Relaxed structures from a DFT study of S on O's site in ZnInGaO4 (R3m); ordered model, (1 Ga + 3 Zn)-coordinated O site, neutral

They can include metastable forms, forms that only their symmetry keeps from distorting, and reference structures, such as a clean host or a free molecule. Many lattices were held, and may come from another functional.

A supercell with the defect (9 Ga, 9 In, 35 O, 1 S and 9 Zn atoms), relaxed in r2SCAN:
63
Lattice="-4.9757 -8.6182 0 -9.9514 0 0 3.3171 -3.8303 -8.603" pbc="T T T"
Zn -6.627 -9.571 -8.602
S -3.323 -7.662 -8.254
O -8.303 -10.538 -8.07
O -4.985 -10.58 -8.043
O -1.643 -10.573 -8.039
O 0.047 -7.658 -8.041
O -6.68 -7.645 -8.043
O -5.003 -4.753 -8.039
O 1.656 -4.788 -8.049
O -1.633 -4.747 -8.041
O -6.633 -9.576 -6.16
Ga -11.615 -10.544 -6.065
Ga -8.294 -10.535 -6.102
Ga -4.979 -10.54 -6.074
O -9.962 -9.573 -6.104
Ga -9.954 -7.656 -6.07
Ga -6.641 -7.662 -6.074
O -8.299 -6.699 -6.061
Ga -8.294 -4.79 -6.067
Ga -4.987 -4.789 -6.065
Ga -1.655 -4.794 -6.071
O -6.645 -3.838 -6.081
O -3.319 -3.843 -6.105
O 0.001 -3.84 -6.06
O -3.319 -9.604 -5.995
Ga -3.313 -7.659 -5.978
O -4.999 -6.693 -5.996
O -1.636 -6.691 -6.033
O -3.299 -1.905 -4.163
O -9.966 -7.663 -4.113
O -6.649 -7.703 -4.135
O -3.296 -7.649 -4.08
O -8.287 -4.785 -4.117
O -4.981 -4.768 -4.115
O -1.668 -4.8 -4.113
O -6.618 -1.931 -4.115
O -0.044 -1.907 -4.135
In -13.273 -9.577 -3.096
In -9.945 -9.569 -3.09
In -8.304 -6.714 -3.095
In -4.979 -6.708 -3.096
In -9.966 -3.835 -3.096
In -3.307 -3.829 -3.09
In -6.641 -9.58 -3.044
In -11.601 -6.699 -2.987
In -6.633 -3.83 -3.022
O -6.636 -5.808 -2.066
O -8.348 -2.843 -2.066
O -4.915 -2.838 -2.055
O -11.61 -8.637 -1.986
O -8.295 -8.62 -1.995
O -4.973 -8.617 -1.998
O -9.934 -5.736 -1.977
O -3.333 -5.737 -1.986
O -1.661 -2.874 -1.995
Zn -6.632 -6.008 -0.127
Zn -8.521 -2.737 -0.128
Zn -4.749 -2.741 -0.116
Zn -8.283 -8.626 -0.034
Zn -4.984 -8.622 -0.033
Zn -3.329 -5.74 -0.016
Zn -1.661 -2.859 -0.034
Zn -6.637 -0.011 -0.016

A supercell with the defect (25 Ga, 25 In, 99 O, 1 S and 25 Zn atoms), relaxed in r2SCAN:
175
Lattice="-8.2929 -4.7879 8.603 0 9.5758 8.603 -8.2929 4.7879 -8.603" pbc="T T T"
Ga -9.95 3.831 -6.084
Ga -6.634 3.831 -6.084
O -8.292 4.788 -6.116
Ga -8.292 6.703 -6.084
O -9.944 3.834 -4.139
O -6.641 3.834 -4.139
O -8.292 6.695 -4.139
In -9.96 1.904 -3.098
In -6.625 1.904 -3.098
In -11.623 4.786 -3.098
In -4.961 4.786 -3.098
In -9.956 7.674 -3.098
In -6.629 7.674 -3.098
In -13.268 1.916 -3.025
In -3.317 1.916 -3.025
In -8.292 4.788 -3.033
In -8.292 10.533 -3.025
O -8.292 2.81 -2.071
O -10.005 5.777 -2.071
O -6.58 5.777 -2.07
O -11.595 2.881 -1.991
O -4.989 2.881 -1.99
O -8.293 8.602 -1.991
Zn -8.292 2.596 -0.125
Zn -10.192 5.884 -0.125
Zn -6.394 5.884 -0.125
Zn -13.266 0.002 -0.004
Zn -3.318 0.003 -0.004
Zn -11.589 2.885 -0.014
Zn -4.996 2.885 -0.014
Zn -1.661 2.874 -0.004
Zn -8.292 8.594 -0.014
Zn -6.634 11.489 -0.004
S -8.293 4.788 0.352
O -13.259 1.921 0.549
O -3.325 1.921 0.549
O -8.292 10.524 0.549
O -9.97 1.852 0.562
O -6.615 1.852 0.562
O -11.674 4.804 0.562
O -4.911 4.804 0.562
O -9.997 7.709 0.562
O -6.588 7.709 0.562
Ga -11.608 -0.963 2.53
Ga -8.292 -0.964 2.54
Ga -4.977 -0.963 2.53
O -13.263 0.002 2.512
O -9.95 -0.012 2.531
O -6.635 -0.012 2.531
O -3.322 0.002 2.512
Ga -13.252 1.925 2.513
Ga -9.945 1.905 2.541
Ga -6.64 1.905 2.541
Ga -3.333 1.925 2.513
O -14.922 2.877 2.512
O -11.588 2.886 2.485
O -4.997 2.886 2.485
O -1.662 2.877 2.513
Ga -14.931 4.793 2.53
Ga -11.616 4.798 2.541
Ga -4.969 4.798 2.541
Ga -1.654 4.793 2.53
O -13.278 5.753 2.531
O -3.306 5.753 2.531
Ga -13.274 7.664 2.54
Ga -9.963 7.661 2.541
Ga -6.622 7.661 2.541
Ga -3.311 7.664 2.54
O -11.621 8.624 2.531
O -8.292 8.593 2.485
O -4.963 8.624 2.531
Ga -11.615 10.535 2.53
Ga -8.292 10.515 2.513
Ga -4.969 10.535 2.53
O -9.952 11.486 2.512
O -6.633 11.486 2.512
O -8.292 2.844 2.599
Ga -8.293 4.788 2.64
O -9.976 5.76 2.599
O -6.609 5.76 2.599
O -11.603 -0.97 4.482
O -8.292 -0.961 4.496
O -4.982 -0.97 4.482
O -13.239 1.932 4.454
O -9.964 1.908 4.5
O -6.62 1.908 4.5
O -3.346 1.933 4.453
O -14.934 4.8 4.482
O -11.623 4.78 4.5
O -8.292 4.788 4.539
O -4.962 4.78 4.5
O -1.651 4.8 4.482
O -13.272 7.663 4.496
O -9.951 7.676 4.5
O -6.634 7.676 4.5
O -3.313 7.663 4.496
O -11.624 10.534 4.482
O -8.292 10.499 4.453
O -4.961 10.534 4.482
In -8.292 -2.874 5.567
In -9.951 -0.003 5.562
In -6.634 -0.003 5.562
In -11.609 2.873 5.571
In -8.292 2.859 5.568
In -4.976 2.873 5.571
In -13.271 5.747 5.562
In -3.314 5.747 5.562
In -9.963 5.753 5.568
In -6.622 5.753 5.568
In -14.928 8.619 5.567
In -11.612 8.62 5.562
In -8.292 8.618 5.571
In -4.972 8.62 5.562
In -1.657 8.619 5.567
O -9.951 -1.913 6.628
O -6.633 -1.913 6.628
O -11.613 0.953 6.619
O -8.292 0.953 6.629
O -4.972 0.953 6.619
O -13.274 3.83 6.619
O -9.95 3.831 6.63
O -6.635 3.831 6.63
O -3.311 3.83 6.619
O -14.926 6.702 6.628
O -11.613 6.706 6.629
O -8.292 6.702 6.63
O -4.971 6.706 6.629
O -1.659 6.702 6.628
O -13.267 9.576 6.628
O -9.953 9.582 6.619
O -6.631 9.581 6.619
O -3.318 9.576 6.628
Zn -8.292 -4.788 8.601
Zn -6.631 -1.914 8.599
Zn -11.559 0.97 8.587
Zn -8.292 0.966 8.599
Zn -5.025 0.97 8.586
Zn -9.942 3.836 8.599
Zn -6.643 3.836 8.599
Zn -13.232 3.868 8.587
Zn -3.352 3.868 8.586
Zn -11.602 6.699 8.599
Zn -8.292 6.693 8.599
Zn -4.982 6.699 8.599
Zn -1.657 6.701 8.599
Zn -9.965 9.527 8.586
Zn -6.619 9.526 8.586
O -8.292 -2.868 9.156
O -9.935 -0.002 9.165
O -6.649 -0.002 9.165
O -11.599 2.879 9.166
O -8.292 2.876 9.17
O -4.986 2.879 9.166
O -9.948 5.744 9.17
O -6.636 5.744 9.17
O -13.262 5.76 9.165
O -3.323 5.76 9.165
O -14.923 8.616 9.156
O -11.619 8.606 9.165
O -8.292 8.607 9.166
O -4.966 8.606 9.165
O -1.662 8.616 9.156
O -8.292 0.964 11.119
Ga -8.292 2.875 11.146
O -9.948 3.833 11.13
O -6.637 3.833 11.13
Ga -9.95 5.745 11.146
Ga -6.635 5.745 11.146
O -11.604 6.7 11.119
O -8.292 6.699 11.13
O -4.98 6.7 11.119
O -8.292 2.871 13.1
O -9.953 5.747 13.1
O -6.632 5.747 13.1
O -8.292 4.788 15.232

A supercell with the defect (9 Ga, 9 In, 35 O, 1 S and 9 Zn atoms), relaxed in HSE06:
63
Lattice="-4.9688 -8.6062 0 -9.9376 0 0 3.3125 -3.825 -8.6122" pbc="T T T"
Zn -6.614 -9.555 -8.606
S -3.314 -7.649 -8.234
O -8.287 -10.521 -8.057
O -4.976 -10.563 -8.034
O -1.637 -10.557 -8.03
O -6.669 -7.632 -8.034
O 0.049 -7.644 -8.033
O 1.657 -4.779 -8.04
O -4.994 -4.744 -8.031
O -1.627 -4.74 -8.033
Ga -11.596 -10.528 -6.058
Ga -8.279 -10.518 -6.093
Ga -4.968 -10.523 -6.066
O -9.946 -9.557 -6.093
O -6.62 -9.56 -6.142
Ga -9.937 -7.643 -6.064
Ga -6.629 -7.648 -6.066
O -8.285 -6.687 -6.051
Ga -8.28 -4.781 -6.06
Ga -4.977 -4.78 -6.058
Ga -1.65 -4.785 -6.064
O -6.633 -3.83 -6.068
O -3.311 -3.836 -6.093
O 0.004 -3.833 -6.051
O -3.311 -9.59 -5.99
Ga -3.306 -7.647 -5.959
O -4.991 -6.681 -5.991
O -1.63 -6.68 -6.021
O -3.293 -1.902 -4.154
O -9.947 -7.651 -4.104
O -6.635 -7.687 -4.125
O -3.292 -7.639 -4.069
O -8.274 -4.778 -4.108
O -4.97 -4.762 -4.106
O -1.662 -4.79 -4.104
O -6.608 -1.923 -4.106
O -0.037 -1.903 -4.125
In -13.252 -9.563 -3.087
In -9.928 -9.553 -3.087
In -8.289 -6.702 -3.091
In -4.97 -6.695 -3.087
In -9.949 -3.828 -3.092
In -3.3 -3.822 -3.087
In -6.628 -9.565 -3.047
In -11.581 -6.687 -2.988
In -6.621 -3.823 -3.024
O -6.624 -5.794 -2.066
O -8.33 -2.84 -2.066
O -4.907 -2.834 -2.059
O -11.59 -8.62 -1.988
O -8.279 -8.607 -1.998
O -4.965 -8.604 -2
O -9.919 -5.727 -1.98
O -3.322 -5.728 -1.988
O -1.656 -2.866 -1.998
Zn -6.62 -5.996 -0.122
Zn -8.505 -2.733 -0.122
Zn -4.742 -2.736 -0.114
Zn -8.27 -8.611 -0.029
Zn -4.974 -8.607 -0.026
Zn -3.321 -5.73 -0.01
Zn -1.656 -2.854 -0.029
Zn -6.624 -0.009 -0.01

A supercell with the defect (9 Ga, 9 In, 35 O, 1 S and 9 Zn atoms), relaxed in PBEsol:
63
Lattice="-4.9748 -8.6167 0 -9.9497 0 0 3.3166 -3.8296 -8.5971" pbc="T T T"
Zn -6.623 -9.567 -8.585
S -3.321 -7.658 -8.237
O -8.299 -10.534 -8.055
O -4.982 -10.575 -8.03
O -1.638 -10.567 -8.026
O 0.05 -7.656 -8.028
O -6.677 -7.642 -8.03
O 1.659 -4.785 -8.035
O -4.998 -4.749 -8.026
O -1.631 -4.743 -8.028
Ga -11.61 -10.541 -6.05
Ga -8.289 -10.531 -6.087
Ga -4.974 -10.537 -6.059
O -9.957 -9.569 -6.091
O -6.628 -9.573 -6.149
Ga -9.949 -7.653 -6.056
Ga -6.636 -7.658 -6.059
Ga -8.289 -4.787 -6.052
Ga -4.983 -4.786 -6.051
Ga -1.651 -4.791 -6.056
O -6.641 -3.835 -6.068
O -3.315 -3.841 -6.092
O -3.315 -9.602 -5.981
Ga -3.309 -7.656 -5.961
O -8.295 -6.696 -6.046
O -4.997 -6.689 -5.981
O -1.632 -6.688 -6.021
O 0.005 -3.838 -6.046
O -9.962 -7.66 -4.098
O -6.645 -7.699 -4.119
O -3.292 -7.646 -4.065
O -8.282 -4.782 -4.1
O -4.977 -4.764 -4.1
O -1.665 -4.798 -4.098
O -6.614 -1.929 -4.099
O -3.296 -1.904 -4.147
O -0.04 -1.905 -4.119
In -13.268 -9.574 -3.082
In -9.94 -9.565 -3.074
In -8.299 -6.711 -3.081
In -4.975 -6.704 -3.082
In -9.961 -3.833 -3.081
In -3.304 -3.826 -3.075
In -6.637 -9.577 -3.03
In -11.595 -6.695 -2.973
In -6.628 -3.827 -3.007
O -6.631 -5.803 -2.05
O -8.341 -2.842 -2.051
O -11.606 -8.633 -1.974
O -8.29 -8.617 -1.983
O -4.969 -8.614 -1.987
O -9.928 -5.732 -1.963
O -3.329 -5.735 -1.974
O -1.657 -2.872 -1.983
O -4.913 -2.837 -2.04
Zn -6.627 -6.002 -0.112
Zn -8.515 -2.735 -0.114
Zn -4.749 -2.74 -0.1
Zn -8.278 -8.623 -0.024
Zn -4.981 -8.618 -0.024
Zn -3.324 -5.737 -0.007
Zn -1.659 -2.855 -0.024
Zn -6.632 -0.008 -0.007
